Relaxed structures: GaAl3N4

Films of GaAl3N4 with (11-20) faces were cut to different thicknesses. Each has the bulk's composition, and bare surfaces. The in-plane lattice was held at the bulk's, and all atoms relaxed.

The (11-20) surface of GaAl3N4 (P3m1), 4.7 Å film, relaxed in PBE (VASP):
24
Lattice="10.1603 0 0 0 5.4561 0 0 0 16.1501" pbc="T T F"
N 8.326 4.585 6.427
N 0.683 2.71 6.524
N 5.678 2.718 6.509
N 3.182 4.556 6.521
Ga 7.523 2.907 6.622
Al 2.463 2.897 6.682
Al 4.964 4.381 6.679
Al 10.107 4.359 6.673
Al 2.569 0.012 8.075
Ga 7.672 0.008 8.075
Al 0.069 1.798 8.075
N 3.178 1.814 8.075
Al 5.098 1.802 8.075
N 8.315 1.83 8.075
N 0.645 5.443 8.075
N 5.68 5.453 8.075
Al 2.463 2.897 9.468
Ga 7.523 2.907 9.528
Al 4.964 4.381 9.471
Al 10.107 4.359 9.477
N 0.683 2.71 9.626
N 5.678 2.718 9.641
N 3.182 4.556 9.629
N 8.326 4.585 9.723

The (11-20) surface of GaAl3N4 (P3m1), 6.3 Å film, relaxed in PBE (VASP):
32
Lattice="10.1603 0 0 0 5.4561 0 0 0 17.7251" pbc="T T F"
N 8.326 4.574 6.42
N 0.682 2.729 6.542
N 5.683 2.732 6.527
N 3.183 4.542 6.534
Al 2.453 2.903 6.736
Ga 7.523 2.905 6.663
Al 4.956 4.376 6.725
Al 10.096 4.362 6.723
Al 2.555 0.018 8.014
Ga 7.641 0.015 7.984
Al 0.052 1.791 8.012
Al 5.077 1.798 8.02
N 3.163 1.817 8.079
N 8.307 1.828 8.059
N 0.642 5.444 8.072
N 5.662 5.452 8.072
N 3.163 4.546 9.646
N 0.642 2.716 9.653
Al 2.555 2.746 9.711
N 5.662 2.724 9.653
Ga 7.641 2.743 9.741
Al 0.052 4.519 9.713
Al 5.077 4.526 9.705
N 8.307 4.556 9.666
Al 2.453 0.175 10.989
Al 4.956 1.648 11
Al 10.096 1.634 11.003
Ga 7.523 0.177 11.062
N 0.682 0.001 11.183
N 5.683 0.004 11.198
N 3.183 1.814 11.191
N 8.326 1.846 11.305

The (11-20) surface of GaAl3N4 (P3m1), 7.9 Å film, relaxed in PBE (VASP):
40
Lattice="10.1603 0 0 0 5.4561 0 0 0 19.3001" pbc="T T F"
N 8.324 4.578 6.41
N 0.679 2.73 6.544
N 5.677 2.733 6.527
N 3.179 4.544 6.54
Ga 7.518 2.909 6.636
Al 2.451 2.901 6.727
Al 4.952 4.38 6.718
Al 10.095 4.365 6.71
Al 2.553 0.01 8.039
Ga 7.645 0.005 7.999
Al 0.052 1.802 8.034
Al 5.075 1.805 8.038
N 8.305 1.822 8.036
N 5.662 0.003 8.07
N 3.162 1.81 8.075
N 0.639 5.452 8.069
N 0.633 2.701 9.65
Al 2.552 2.733 9.65
N 5.633 2.71 9.65
Ga 7.623 2.731 9.65
Al 0.047 4.528 9.65
Al 5.061 4.538 9.65
N 3.138 4.562 9.65
N 8.293 4.564 9.65
N 5.662 0.003 11.23
N 3.162 1.81 11.226
N 0.639 5.452 11.231
Al 2.553 0.01 11.261
Ga 7.645 0.005 11.301
Al 0.052 1.802 11.266
Al 5.075 1.805 11.262
N 8.305 1.822 11.264
Al 2.451 2.901 12.573
Al 4.952 4.38 12.582
Al 10.095 4.365 12.591
Ga 7.518 2.909 12.665
N 0.679 2.73 12.756
N 5.677 2.733 12.774
N 3.179 4.544 12.76
N 8.324 4.578 12.891
